Relaxed structures: MgSiO3

One point defect at a time was put into MgSiO3: O vacancy (next to 3 Si); Mg vacancy. The perfect cell has 30 atoms. Its lattice was held, and the atoms relaxed.

A neutral O vacancy (next to 3 Si) in MgSiO3 (C2/m), 30-atom cell, relaxed in PBEsol (VASP):
29
Lattice="-1.3774 0 6.1756 -5.3401 -4.201 0.1958 5.3401 -4.201 -0.1958" pbc="T T T"
O 1.981 -5.587 0.941
Mg 3.848 -4.195 0.907
O 1.959 -2.801 0.921
Mg -1.492 -5.608 1.103
O -3.359 -4.215 1.136
Mg -1.541 -2.801 1.128
O -0.221 -7.002 1.405
O -0.257 -4.19 1.397
O -0.257 -1.411 1.397
Si 1.29 -7.002 2.027
Si 1.267 -4.191 1.973
Si 1.267 -1.41 1.973
O 2.918 -4.197 2.799
O -2.423 -5.606 2.995
O 1.026 -5.594 3.184
O 1.039 -2.801 3.169
O -4.314 -4.208 3.38
Si -2.637 -7.002 4.203
Si -2.654 -4.166 4.176
Si -2.654 -1.435 4.176
O -1.128 -4.181 4.738
O -1.128 -1.421 4.738
O -1.12 -7.002 4.784
O 2.004 -4.201 5.049
Mg 0.119 -5.593 5.087
Mg 0.143 -2.801 5.063
O -3.336 -5.601 5.245
Mg -5.222 -4.21 5.283
O -3.36 -2.801 5.259
